Relaxed structures from a DFT study of Cr on Si's site in Si3N4 (P31c)

They can include metastable forms and reference structures, such as a clean host or a free molecule. Learned potentials proposed many of the starting structures, and made any amorphous part.

A periodic cell (CrN96Si71, charge -2, atomic moments summing to 3.2 μB), relaxed in r2SCAN:
168
Lattice="0 13.4278 0 11.6288 6.7139 0 -3.8763 6.7139 -11.2395" pbc="T T T"
Si 2.519 23.586 -11.236
N -2.692 8.857 -11.016
N 1.246 11.321 -11.018
N 5.306 13.376 -11.049
N -2.452 13.499 -10.988
N 1.207 15.563 -11.024
N -2.616 17.994 -11.027
N 5.025 18.17 -11
N 1.422 20.121 -11.023
N 5.064 22.282 -11.022
N 2.714 9.353 -9.7
N -1.69 11.121 -9.722
N 2.849 13.124 -9.711
N -1.15 16.052 -9.714
N 2.164 17.829 -9.697
N -1.022 19.821 -9.71
N 6.729 19.851 -9.703
N 6.062 24.542 -9.713
Si 1.317 12.311 -9.597
Si -1.638 12.857 -9.607
Si 6.127 12.865 -9.608
N 0.001 13.43 -9.588
N 7.772 13.391 -9.608
Si 0.316 15.129 -9.596
Si 8.032 15.114 -9.576
Si -2.554 19.001 -9.613
Si 5.188 19.028 -9.601
Si 2.249 19.567 -9.595
Si 4.18 21.852 -9.59
N 6.567 15.865 -9.492
N 3.858 20.175 -9.543
N 0.005 8.951 -8.752
N 3.857 15.666 -8.703
N 7.748 22.381 -8.744
Si -1.356 9.984 -8.457
Si -0.23 7.264 -8.433
Si 1.567 9.608 -8.432
Si 3.656 13.976 -8.426
Si -2.308 16.312 -8.449
Si 5.446 16.311 -8.381
Si 2.519 16.704 -8.421
Si 7.531 20.689 -8.439
Si 6.398 23.419 -8.437
N -2.593 8.802 -8.219
N 1.205 11.295 -8.211
N -2.455 13.448 -8.21
N 5.281 13.412 -8.2
N 1.234 15.543 -8.205
N -2.665 17.997 -8.221
N 5.078 18.014 -8.191
N 1.411 20.161 -8.208
N 5.117 22.27 -8.207
N -1.03 7.016 -6.895
N 2.177 9.027 -6.899
N -1.169 10.801 -6.914
N 6.59 10.808 -6.902
N 2.835 13.719 -6.896
N -1.69 15.739 -6.923
N 2.704 17.53 -6.889
N 6.721 20.45 -6.901
Si 2.239 7.29 -6.787
Si 0.3 11.723 -6.792
Si 8.059 11.734 -6.807
N -0.008 13.425 -6.781
N 7.738 13.432 -6.8
Si -1.638 14.005 -6.792
Si 6.102 14.007 -6.785
Si 1.311 14.548 -6.783
Si 9.064 14.544 -6.798
N 5.976 15.73 -6.804
Si 4.184 18.441 -6.784
N 3.87 20.146 -6.765
Si 5.19 21.264 -6.792
N 0.004 17.911 -5.961
N 3.869 11.182 -5.933
N 7.733 17.887 -5.923
Si -1.351 16.882 -5.665
Si -0.225 6.161 -5.62
Si 2.517 10.152 -5.624
Si 5.446 10.536 -5.623
Si 3.645 12.868 -5.619
Si 6.372 16.86 -5.587
Si 1.564 17.245 -5.616
Si 9.313 17.232 -5.639
Si 7.515 19.58 -5.628
N 1.416 6.695 -5.397
N 5.081 8.848 -5.406
N 1.237 11.311 -5.407
N 9.002 11.329 -5.434
N 5.29 13.379 -5.399
N 8.946 15.55 -5.409
N 1.204 15.557 -5.399
N 5.1 18.028 -5.385
N 9.163 20.102 -5.416
N -1.173 16.059 -4.166
N -1.032 6.397 -4.086
N 2.716 9.326 -4.1
N 6.058 11.102 -4.089
N 2.833 13.117 -4.088
N 6.592 16.052 -4.057
N 2.171 17.824 -4.081
N 9.968 17.788 -4.125
N 6.697 19.834 -4.106
Si 2.235 6.132 -3.97
N 3.863 6.712 -3.968
Si 4.189 8.41 -3.98
Si 1.298 12.304 -3.979
Si 9.059 12.29 -3.985
Si 6.114 12.837 -3.973
N -0.029 13.42 -3.977
N 7.743 13.422 -3.993
Si 0.277 15.132 -3.974
Si 8.057 15.122 -3.978
Si 5.178 19.02 -3.974
Si 9.976 19.518 -3.997
N 7.738 8.912 -3.174
N 0.004 8.936 -3.14
N 3.872 15.665 -3.138
Si 9.323 9.568 -2.859
Si 7.53 7.227 -2.821
Si -0.229 7.253 -2.8
Si 1.573 9.588 -2.824
Si 6.417 9.967 -2.818
Si 3.635 13.982 -2.809
Si 5.436 16.32 -2.798
Si 2.515 16.69 -2.805
Si 10.281 16.682 -2.824
N 1.423 6.744 -2.588
N 5.115 8.823 -2.595
N 1.209 11.271 -2.606
N 8.92 11.264 -2.627
N 5.279 13.447 -2.596
N 1.247 15.52 -2.607
N 8.992 15.543 -2.602
N 5.086 18.009 -2.588
N 9.102 19.972 -2.609
N 10.021 8.821 -1.552
N 2.749 4.057 -1.274
N 6.717 7.013 -1.282
Si 9.996 7.204 -1.25
N 2.205 9.03 -1.297
N 6.591 10.797 -1.293
N 2.836 13.739 -1.273
N 10.594 13.778 -1.273
N 6.034 15.746 -1.264
N 10.477 17.49 -1.283
Si 4.185 5.005 -1.164
N 3.874 6.709 -1.162
Si 2.243 7.296 -1.157
Si 5.191 7.832 -1.171
Si 0.327 11.688 -1.17
Si 8.076 11.732 -1.163
N 0.013 13.365 -1.172
N 7.728 13.451 -1.216
Si 6.112 14.009 -1.176
Si 1.277 14.549 -1.159
Si 9.053 14.552 -1.17
N 0.107 4.605 -0.476
N 3.886 11.19 -0.323
N 7.745 17.898 -0.316
Cr 10.283 10.068 -0.056
Si 1.532 3.844 -0.027
Si 7.537 6.162 -0.007
Si 2.546 10.145 -0.014
Si 5.462 10.539 -0.007
Si 3.656 12.878 -0.007
Si 11.413 12.885 -0.011
Si 9.321 17.251 -0.004

A periodic cell (CrN48Si35, charge -4, atomic moments summing to 3.2 μB), relaxed in r2SCAN:
84
Lattice="3.8763 -6.7139 5.6197 -7.7525 0 5.6197 -3.8763 -6.7139 -5.6197" pbc="T T T"
N -3.905 -6.714 -3.97
N -2.757 -8.844 -2.65
N -6.367 -6.712 -2.563
N -2.627 -4.624 -2.574
N -1.185 -2.639 -1.263
N -5.064 -9.34 -1.246
N -3.916 -6.688 -1.177
N -8.767 -6.385 -1.248
N -1.051 -6.386 -1.246
Si -5.537 -6.121 -1.157
N -5.669 -4.394 -1.202
Si -3.568 -8.425 -1.142
Si -2.589 -5.582 -1.143
Cr -1.492 -10.409 -0.317
Si -6.207 -9.635 0.036
Si -0.251 -7.328 0.019
Si -7.969 -7.242 0.009
Si -5.301 -3.266 0.029
Si -2.344 -2.836 0.028
N -2.714 -8.739 0.232
N -2.699 -4.559 0.247
N -6.338 -6.711 0.256
N -8.786 -7.04 1.547
N -5.067 -4.075 1.547
Si 0.254 -11.703 1.646
N -5.616 -9.016 1.571
Si -10.348 -7.823 1.607
Si -2.582 -7.844 1.623
N -1.058 -7.01 1.561
N -1.703 -2.36 1.59
N -1.108 -10.776 1.716
Si -5.524 -7.283 1.676
N -3.91 -6.685 1.695
Si -3.585 -4.998 1.678
Si -1.654 -0.611 1.673
N -3.836 -11.168 2.494
N -7.795 -4.479 2.479
N -0.026 -4.507 2.547
Si 1.558 -3.8 2.652
Si -4.127 -12.838 2.819
Si -2.275 -10.499 2.83
Si -5.193 -10.161 2.822
Si -8.012 -6.167 2.841
Si -6.243 -3.804 2.773
Si -9.151 -3.439 2.812
Si -0.242 -6.203 2.873
Si -1.361 -3.47 2.867
N -6.364 -11.376 3.024
N -6.605 -2.119 3.009
N -2.7 -8.815 3.057
N 1.333 -6.799 3.125
N -6.362 -6.68 3.058
N -2.67 -4.596 3.08
N -5.599 -4.37 4.263
N -5.02 -9.348 4.361
N -1.084 -6.41 4.405
Si -7.505 -1.648 4.432
Si -6.444 -12.296 4.492
Si -3.597 -8.39 4.467
N -3.927 -6.693 4.501
Si -5.553 -6.104 4.499
Si 2.223 -5.924 4.542
Si -2.608 -5.562 4.553
N -7.701 -8.909 5.226
N -3.858 -2.185 5.229
N -0.076 -8.988 5.314
Si -5.24 -3.182 5.458
Si -6.236 -9.591 5.618
Si -0.243 -7.295 5.648
N 1.417 -6.987 5.845
N -6.513 -2.045 5.762
N -6.486 -11.3 5.891
N -2.679 -8.788 5.87
N -6.376 -6.665 5.892
N -2.746 -4.56 5.92
N -5.161 -3.991 6.894
N -5.583 -9.019 7.163
N -1.06 -7.016 7.181
Si -2.635 -7.757 7.278
Si -5.583 -7.279 7.333
N -3.964 -6.666 7.329
Si -3.848 -4.901 7.582
N -4.95 -4.596 9.086
N -3.881 -6.699 10.111

A periodic cell (CrN48Si35, net moment 2 μB), relaxed in HSE06:
84
Lattice="3.8763 -6.7139 5.6197 -7.7525 0 5.6197 -3.8763 -6.7139 -5.6197" pbc="T T T"
N -3.877 -6.719 -3.983
N -2.674 -8.863 -2.612
N -6.338 -6.682 -2.595
N -2.604 -4.604 -2.607
N -1.698 -11.191 -1.39
N -5.024 -9.333 -1.286
N -8.796 -6.38 -1.269
N -1.027 -6.378 -1.285
N -5.591 -4.399 -1.251
N -1.16 -2.62 -1.283
Si -3.54 -8.422 -1.167
N -3.874 -6.711 -1.182
Si -5.506 -6.134 -1.168
Si -2.564 -5.583 -1.172
Cr -1.202 -10.07 -0.034
Si -6.175 -9.589 -0.013
Si -7.981 -7.254 -0.004
Si -0.225 -7.198 0.004
Si -5.23 -3.268 0.005
Si -2.309 -2.879 -0.003
N -2.601 -8.813 0.204
N -6.333 -6.739 0.214
N -2.681 -4.566 0.208
N -5.567 -9.021 1.526
N -8.789 -7.005 1.526
N -1.039 -7.004 1.527
N -5.031 -4.087 1.53
N -1.69 -2.309 1.528
N -1.16 -10.834 1.628
Si -10.313 -7.84 1.633
Si -2.56 -7.843 1.62
Si -5.505 -7.286 1.639
N -3.877 -6.71 1.644
Si -3.564 -5.011 1.637
Si -1.637 -0.576 1.638
Si 0.303 -11.736 1.667
N -3.884 -11.184 2.499
N -7.747 -4.468 2.482
N -0.016 -4.485 2.464
Si -4.106 -12.865 2.812
Si -2.327 -10.529 2.843
Si -5.227 -10.147 2.798
Si -7.975 -6.151 2.802
Si -0.233 -6.166 2.808
Si -6.177 -3.82 2.796
Si 1.552 -3.837 2.761
Si -9.09 -3.433 2.803
Si -1.348 -3.438 2.803
N -6.51 -11.305 3.01
N -2.669 -8.838 3.025
N 1.389 -6.752 3.014
N -6.333 -6.682 3.023
N -2.628 -4.596 3.019
N -6.552 -2.136 3.017
N -5.017 -9.341 4.336
N -1.034 -6.402 4.342
N -5.558 -4.388 4.322
Si -6.469 -12.301 4.428
Si -3.554 -8.402 4.446
Si 2.232 -6.183 4.414
Si -5.505 -6.119 4.444
Si -2.562 -5.58 4.446
Si -7.436 -1.709 4.446
N -3.877 -6.705 4.454
N -7.679 -8.852 5.27
N -0.006 -8.948 5.308
N -3.872 -2.222 5.295
Si -6.156 -9.576 5.608
Si -0.229 -7.262 5.619
Si -5.215 -3.264 5.595
N -6.685 -11.24 5.79
N -2.624 -8.809 5.834
N -6.326 -6.684 5.844
N 1.42 -6.744 5.826
N -2.676 -4.562 5.827
N -6.494 -2.109 5.823
N -5.546 -9.026 7.136
N -5.041 -4.087 7.116
Si -5.51 -7.286 7.248
N -1.033 -7.009 7.153
Si -3.573 -5 7.247
Si -2.564 -7.825 7.26
N -3.882 -6.703 7.264
N -3.883 -6.731 10.062

A periodic cell (CrN48Si35, charge -1, net moment 3 μB), relaxed in HSE06:
84
Lattice="3.8763 -6.7139 5.6197 -7.7525 0 5.6197 -3.8763 -6.7139 -5.6197" pbc="T T T"
N -3.864 -6.742 -3.987
N -2.679 -8.876 -2.616
N -6.356 -6.712 -2.578
N -2.606 -4.6 -2.615
N -1.739 -11.252 -1.403
N -5.02 -9.332 -1.286
N -8.809 -6.38 -1.258
N -1.023 -6.341 -1.282
N -1.159 -2.628 -1.285
Si -3.528 -8.415 -1.162
N -3.884 -6.698 -1.196
Si -5.514 -6.131 -1.168
Si -2.57 -5.574 -1.177
N -5.624 -4.4 -1.228
Cr -1.148 -10.05 -0.062
Si -6.168 -9.587 -0.012
Si -7.98 -7.254 0
Si -0.207 -7.18 -0.006
Si -5.237 -3.271 0.008
Si -2.309 -2.877 -0.001
N -2.601 -8.756 0.192
N -6.333 -6.741 0.221
N -2.687 -4.562 0.209
N -5.57 -9.021 1.532
N -8.782 -7.012 1.533
N -1.033 -6.994 1.524
N -5.028 -4.08 1.536
N -1.688 -2.312 1.53
Si -10.307 -7.854 1.637
Si -2.553 -7.84 1.604
Si -5.502 -7.284 1.646
Si -3.561 -5.008 1.642
Si -1.633 -0.572 1.647
Si 0.269 -11.743 1.673
N -1.21 -10.965 1.662
N -3.879 -6.701 1.654
N -3.895 -11.194 2.507
N -7.744 -4.463 2.472
N -0.016 -4.492 2.452
Si -4.113 -12.87 2.822
Si -2.321 -10.55 2.832
Si -5.224 -10.152 2.804
Si -0.226 -6.173 2.806
Si -7.974 -6.145 2.807
Si 1.558 -3.857 2.783
Si -6.176 -3.818 2.796
Si -9.096 -3.432 2.79
Si -1.337 -3.441 2.802
N -6.515 -11.303 3.015
N -2.658 -8.844 3.013
N 1.373 -6.806 3.018
N -6.327 -6.669 3.028
N -2.626 -4.592 3.025
N -6.553 -2.135 3.015
N -4.991 -9.351 4.335
N -1.032 -6.402 4.346
N -5.55 -4.38 4.318
Si -6.486 -12.291 4.441
Si -3.541 -8.407 4.432
Si 2.213 -6.198 4.411
Si -2.558 -5.579 4.449
Si -7.437 -1.71 4.446
N -3.872 -6.706 4.455
Si -5.498 -6.111 4.453
N -7.612 -8.764 5.177
N -0.011 -8.954 5.311
N -3.866 -2.22 5.293
Si -6.168 -9.547 5.586
Si -0.232 -7.268 5.623
Si -5.209 -3.262 5.596
N -6.701 -11.219 5.793
N -2.622 -8.803 5.834
N 1.417 -6.776 5.83
N -2.675 -4.559 5.83
N -6.489 -2.112 5.818
N -6.317 -6.615 5.871
N -5.534 -9.023 7.121
N -5.039 -4.077 7.116
Si -5.514 -7.283 7.246
N -1.037 -7.011 7.158
Si -2.57 -7.821 7.26
N -3.883 -6.698 7.269
Si -3.578 -4.994 7.253
N -3.888 -6.738 10.066

A periodic cell (CrN48Si35, charge -2, net moment 4 μB), relaxed in HSE06:
84
Lattice="3.8763 -6.7139 5.6197 -7.7525 0 5.6197 -3.8763 -6.7139 -5.6197" pbc="T T T"
N -3.848 -6.754 -3.987
N -2.693 -8.881 -2.609
N -6.362 -6.722 -2.567
N -2.598 -4.603 -2.597
N -5.029 -9.329 -1.285
N -8.805 -6.393 -1.254
N -1.028 -6.349 -1.266
N -1.156 -2.641 -1.278
Si -3.545 -8.396 -1.157
N -3.898 -6.675 -1.205
Si -5.524 -6.12 -1.161
Si -2.568 -5.574 -1.164
N -5.66 -4.393 -1.178
Cr -1.276 -10.052 -0.004
Si -6.163 -9.588 -0.002
Si -7.976 -7.259 0.005
Si -0.208 -7.24 -0.011
Si -5.242 -3.263 0.031
Si -2.307 -2.875 0.009
N -2.706 -8.691 0.231
N -6.331 -6.745 0.231
N -2.687 -4.559 0.225
N -5.582 -9.021 1.55
N -8.771 -7.031 1.544
N -1.033 -6.996 1.527
N -1.683 -2.304 1.537
Si -10.302 -7.868 1.644
Si -2.562 -7.823 1.627
N -5.022 -4.066 1.557
Si -1.625 -0.552 1.648
Si 0.278 -11.747 1.68
Si -5.502 -7.283 1.659
N -3.891 -6.678 1.696
Si -3.56 -4.998 1.661
N -1.212 -11.042 1.753
N -3.892 -11.188 2.528
N -7.744 -4.474 2.48
N -0.004 -4.499 2.468
Si -4.112 -12.865 2.832
Si -5.225 -10.151 2.826
Si -7.98 -6.156 2.825
Si -0.217 -6.186 2.807
Si 1.584 -3.862 2.783
Si -6.181 -3.826 2.804
Si -9.098 -3.439 2.788
Si -1.322 -3.441 2.806
Si -2.313 -10.545 2.862
N -6.501 -11.317 3.025
N -2.654 -8.834 3.039
N 1.355 -6.868 3.03
N -6.328 -6.665 3.037
N -2.619 -4.586 3.039
N -6.55 -2.143 3.022
N 2.261 -4.595 4.102
N -5.546 -4.387 4.32
N -4.987 -9.355 4.353
N -1.03 -6.402 4.353
Si 2.235 -6.211 4.385
Si -6.486 -12.296 4.463
Si -3.548 -8.408 4.451
N -3.871 -6.702 4.475
Si -5.503 -6.119 4.467
Si -2.554 -5.578 4.461
Si -7.432 -1.725 4.455
N -7.612 -8.787 5.115
N -0.012 -8.954 5.324
N -3.857 -2.222 5.284
Si -6.207 -9.565 5.584
Si -0.223 -7.264 5.628
Si -5.199 -3.261 5.587
N -6.616 -11.261 5.837
N 1.426 -6.771 5.823
N -2.67 -4.562 5.846
N -6.481 -2.124 5.822
N -2.623 -8.794 5.853
N -6.322 -6.623 5.879
N -5.535 -9.036 7.119
N -5.029 -4.065 7.095
Si -5.526 -7.302 7.249
N -1.035 -7.007 7.163
Si -2.571 -7.814 7.276
N -3.892 -6.7 7.284
Si -3.585 -4.994 7.275
N -3.871 -6.764 10.076

A periodic cell (CrN48Si35, charge -3, net moment 5 μB), relaxed in HSE06:
84
Lattice="3.8763 -6.7139 5.6197 -7.7525 0 5.6197 -3.8763 -6.7139 -5.6197" pbc="T T T"
N -3.856 -6.727 -4.006
N -2.705 -8.853 -2.638
N -6.348 -6.698 -2.59
N -2.551 -4.637 -2.598
N -5.05 -9.308 -1.294
N -8.789 -6.403 -1.275
N -1.025 -6.393 -1.255
N -1.143 -2.651 -1.281
Si -3.548 -8.403 -1.16
N -3.902 -6.664 -1.225
Si -5.516 -6.105 -1.172
Si -2.556 -5.592 -1.165
N -5.675 -4.382 -1.163
Cr -1.707 -10.278 -0.055
Si -6.163 -9.59 -0.002
Si -7.968 -7.253 -0.009
Si -0.236 -7.328 0.01
Si -5.246 -3.248 0.032
Si -2.301 -2.875 0
N -6.324 -6.74 0.223
N -2.679 -4.558 0.221
N -2.792 -8.623 0.266
N -8.76 -7.031 1.532
N -1.049 -6.978 1.544
N -1.678 -2.307 1.532
N -5.591 -9.017 1.551
Si -10.306 -7.841 1.621
N -5.01 -4.046 1.556
Si -1.615 -0.553 1.636
Si 0.301 -11.714 1.656
Si -2.577 -7.796 1.655
Si -5.504 -7.278 1.657
N -3.905 -6.649 1.724
Si -3.555 -4.985 1.662
N -1.095 -10.88 1.819
N -3.863 -11.167 2.534
N -7.724 -4.486 2.488
N 0.013 -4.493 2.504
Si -4.101 -12.844 2.821
Si -5.21 -10.142 2.829
Si -7.989 -6.167 2.835
Si -0.21 -6.188 2.815
Si -6.172 -3.826 2.8
Si 1.603 -3.833 2.783
Si -9.082 -3.455 2.784
Si -1.314 -3.435 2.814
Si -2.283 -10.504 2.865
N -6.459 -11.333 3.013
N 1.347 -6.895 3.041
N -6.337 -6.678 3.04
N -2.615 -4.577 3.041
N -6.54 -2.144 3.017
N -2.681 -8.809 3.064
N 2.469 -4.644 3.928
N -5.547 -4.391 4.314
N -5.026 -9.338 4.36
N -1.038 -6.397 4.356
Si 2.273 -6.207 4.368
Si -6.47 -12.298 4.466
Si -3.581 -8.401 4.469
N -3.883 -6.691 4.492
Si -5.523 -6.129 4.478
Si -2.561 -5.571 4.469
Si -7.423 -1.733 4.45
N -7.703 -8.902 5.251
N -0.008 -8.948 5.323
N -3.85 -2.214 5.265
Si -6.254 -9.598 5.608
Si -0.214 -7.254 5.62
Si -5.189 -3.251 5.567
N 1.439 -6.77 5.808
N -6.472 -2.12 5.811
N -6.501 -11.312 5.86
N -2.628 -8.782 5.857
N -6.344 -6.664 5.875
N -2.676 -4.561 5.854
N -5.512 -9.05 7.127
N -5.032 -4.042 7.063
N -1.028 -6.997 7.156
Si -2.571 -7.801 7.278
Si -5.534 -7.321 7.253
N -3.901 -6.695 7.291
Si -3.604 -4.98 7.3
N -3.846 -6.784 10.078

A periodic cell (CrN48Si35, charge -4, net moment 4 μB), relaxed in HSE06:
84
Lattice="3.8763 -6.7139 5.6197 -7.7525 0 5.6197 -3.8763 -6.7139 -5.6197" pbc="T T T"
Si -5.446 -6.946 -3.972
N -3.696 -6.861 -4.026
N -2.636 -8.888 -2.583
N -2.613 -4.572 -2.604
N -6.423 -6.827 -2.495
N -1.643 -11.234 -1.387
N -5.013 -9.314 -1.285
N -8.802 -6.412 -1.259
N -1.037 -6.363 -1.271
N -5.602 -4.333 -1.288
N -1.154 -2.613 -1.27
Si -3.542 -8.358 -1.178
N -3.905 -6.635 -1.247
Si -5.533 -6.061 -1.214
Si -2.573 -5.543 -1.164
Si -6.127 -9.575 0.004
Si -7.931 -7.257 -0.015
Si -0.257 -7.297 0.011
Si -5.264 -3.25 -0.024
Si -2.303 -2.793 0.048
N -2.73 -8.624 0.206
N -6.308 -6.692 0.22
N -2.672 -4.514 0.221
Cr -1.435 -10.199 0.428
N -8.696 -7.077 1.544
N -1.058 -6.966 1.542
N -5.043 -4.051 1.525
N -1.671 -2.218 1.542
N -5.572 -8.995 1.557
Si -10.209 -7.947 1.643
Si -5.482 -7.25 1.645
Si -3.559 -4.969 1.642
Si 0.354 -11.865 1.653
N -1.328 -11.807 1.74
Si -2.568 -7.858 1.661
N -3.885 -6.639 1.688
N -3.846 -11.166 2.526
N -7.751 -4.467 2.499
N -0.002 -4.459 2.483
Si -2.168 -10.445 2.632
Si -4.091 -12.842 2.838
Si -5.163 -10.127 2.842
Si -7.972 -6.161 2.828
Si -0.233 -6.144 2.798
Si -6.183 -3.81 2.793
Si -9.103 -3.417 2.803
Si -1.331 -3.369 2.776
Si 1.599 -3.859 2.854
N -6.467 -11.306 3.031
N 1.369 -6.778 3.004
N -6.322 -6.657 3.037
N -2.624 -4.546 3.029
N -6.55 -2.129 3.026
N -2.824 -8.754 3.094
N -1.042 -6.38 4.346
N -5.543 -4.375 4.311
N -5.059 -9.33 4.391
Si 2.231 -6.162 4.392
Si -2.565 -5.553 4.446
Si -6.457 -12.292 4.468
Si -3.627 -8.374 4.499
N -3.901 -6.651 4.526
Si -5.524 -6.103 4.474
Si -7.426 -1.707 4.47
N -7.705 -8.88 5.268
N -0.034 -8.938 5.315
N -3.829 -2.229 5.292
Si -6.26 -9.59 5.631
Si -0.234 -7.256 5.62
Si -5.162 -3.282 5.594
N 1.414 -6.828 5.752
N -2.656 -4.546 5.845
N -6.44 -2.16 5.802
N -6.498 -11.309 5.87
N -2.649 -8.785 5.865
N -6.356 -6.643 5.861
N -5.528 -9.015 7.14
N -5.016 -4.074 7.128
Si -5.532 -7.282 7.24
N -1.042 -6.98 7.158
Si -2.566 -7.801 7.276
N -3.89 -6.685 7.29
Si -3.552 -4.983 7.284
N -3.87 -6.739 10.067

A periodic cell (CrN48Si35, charge +2), relaxed in DD-RSH-CAM:
84
Lattice="3.8763 -6.7139 5.6197 -7.7525 0 5.6197 -3.8763 -6.7139 -5.6197" pbc="T T T"
N -3.883 -6.718 -3.981
N -2.667 -8.844 -2.613
N -6.321 -6.658 -2.605
N -2.623 -4.604 -2.608
N -1.673 -11.103 -1.264
N -5.031 -9.34 -1.27
N -8.78 -6.403 -1.273
N -1.037 -6.413 -1.282
N -5.554 -4.4 -1.266
N -1.167 -2.61 -1.273
Si -3.598 -8.406 -1.243
N -3.87 -6.721 -1.163
Si -5.511 -6.137 -1.164
Si -2.564 -5.584 -1.17
Cr -1.346 -9.992 0.032
Si -6.186 -9.599 0.01
Si -7.974 -7.263 0.003
Si -0.219 -7.18 0.013
Si -5.218 -3.268 0.019
Si -2.309 -2.888 0.003
N -2.587 -8.866 0.205
N -6.324 -6.751 0.209
N -2.682 -4.575 0.207
N -1.172 -10.808 1.537
N -5.538 -9.027 1.528
N -8.788 -7.001 1.527
N -1.025 -7.014 1.538
N -5.04 -4.104 1.537
N -1.686 -2.32 1.536
Si 0.365 -11.765 1.635
Si -10.304 -7.829 1.615
Si -5.509 -7.294 1.638
N -3.868 -6.722 1.635
Si -3.566 -5.007 1.637
Si -1.637 -0.591 1.644
Si -2.548 -7.799 1.714
N -3.893 -11.192 2.52
N -7.757 -4.475 2.521
N 0.006 -4.476 2.538
Si -4.104 -12.883 2.815
Si -5.244 -10.155 2.807
Si -7.97 -6.158 2.801
Si -0.223 -6.157 2.839
Si -6.182 -3.826 2.813
Si 1.563 -3.804 2.757
Si -9.092 -3.432 2.824
Si -1.359 -3.445 2.811
Si -2.36 -10.549 2.877
N -6.514 -11.317 3.02
N -2.687 -8.862 3.032
N -6.328 -6.684 3.021
N 1.426 -6.672 3.02
N -2.614 -4.619 3.014
N -6.564 -2.144 3.017
N -5.048 -9.33 4.342
N -1.035 -6.417 4.348
N -5.56 -4.398 4.341
Si -6.435 -12.316 4.43
N -3.878 -6.713 4.448
Si -5.5 -6.125 4.44
Si -7.435 -1.713 4.446
Si -3.571 -8.406 4.472
Si 2.252 -6.205 4.455
Si -2.562 -5.59 4.452
N 0.001 -8.95 5.331
N -3.872 -2.232 5.328
N -7.765 -8.925 5.353
Si -6.143 -9.615 5.633
Si -0.235 -7.272 5.63
Si -5.215 -3.272 5.611
N -6.609 -11.273 5.803
N -2.621 -8.821 5.833
N -6.326 -6.742 5.83
N 1.418 -6.744 5.837
N -2.68 -4.57 5.826
N -6.493 -2.111 5.826
N -5.034 -4.1 7.148
N -5.581 -9.027 7.155
N -1.031 -7.016 7.159
Si -3.559 -5.018 7.247
Si -2.559 -7.837 7.263
Si -5.498 -7.288 7.258
N -3.876 -6.715 7.26
N -3.871 -6.72 10.071

A periodic cell (CrN48Si35, net moment 2 μB), relaxed in DD-RSH-CAM:
84
Lattice="3.8763 -6.7139 5.6197 -7.7525 0 5.6197 -3.8763 -6.7139 -5.6197" pbc="T T T"
N -3.875 -6.72 -3.987
N -2.684 -8.867 -2.617
N -6.335 -6.673 -2.602
N -2.597 -4.611 -2.611
N -1.695 -11.189 -1.383
N -5.03 -9.332 -1.283
N -8.796 -6.383 -1.267
N -1.025 -6.383 -1.28
N -5.588 -4.395 -1.251
N -1.162 -2.619 -1.279
Si -3.547 -8.418 -1.172
N -3.876 -6.706 -1.187
Si -5.507 -6.131 -1.171
Si -2.561 -5.585 -1.173
Cr -1.212 -10.059 -0.029
Si -6.179 -9.589 -0.008
Si -7.981 -7.256 0.001
Si -0.222 -7.205 0.008
Si -5.228 -3.266 0.008
Si -2.311 -2.879 0.001
N -2.604 -8.799 0.196
N -6.331 -6.747 0.207
N -2.689 -4.564 0.202
N -5.567 -9.023 1.529
N -8.788 -7.004 1.531
N -1.038 -7.004 1.529
N -5.035 -4.086 1.532
N -1.688 -2.312 1.532
N -1.158 -10.835 1.625
Si -10.313 -7.84 1.631
Si -2.563 -7.838 1.616
Si -5.505 -7.287 1.635
N -3.88 -6.707 1.639
Si -3.566 -5.01 1.634
Si -1.635 -0.577 1.634
Si 0.303 -11.738 1.668
N -3.881 -11.184 2.512
N -7.746 -4.469 2.496
N -0.016 -4.486 2.478
Si -4.105 -12.863 2.816
Si -2.324 -10.53 2.843
Si -5.224 -10.149 2.802
Si -0.233 -6.166 2.81
Si -7.975 -6.149 2.808
Si -6.178 -3.82 2.801
Si 1.551 -3.841 2.767
Si -9.087 -3.436 2.808
Si -1.347 -3.441 2.807
N -6.504 -11.311 3.004
N -2.677 -8.841 3.015
N -6.33 -6.674 3.017
N 1.392 -6.744 3.005
N -2.623 -4.603 3.013
N -6.56 -2.138 3.01
N -5.019 -9.34 4.339
N -1.032 -6.405 4.344
N -5.557 -4.386 4.326
Si -6.469 -12.302 4.426
Si -3.554 -8.402 4.44
N -3.877 -6.705 4.448
Si 2.233 -6.181 4.407
Si -5.503 -6.118 4.441
Si -2.561 -5.581 4.442
Si -7.437 -1.708 4.443
N -7.679 -8.859 5.287
N -0.006 -8.948 5.321
N -3.873 -2.222 5.309
Si -6.154 -9.575 5.613
Si -0.227 -7.264 5.622
Si -5.215 -3.263 5.601
N -6.696 -11.237 5.785
N -2.617 -8.802 5.826
N 1.424 -6.752 5.818
N -6.322 -6.694 5.836
N -2.685 -4.561 5.82
N -6.489 -2.103 5.817
N -5.543 -9.029 7.14
N -5.044 -4.088 7.12
Si -5.508 -7.288 7.244
N -1.031 -7.006 7.155
Si -3.574 -5.001 7.244
Si -2.563 -7.824 7.256
N -3.881 -6.703 7.258
N -3.883 -6.731 10.058
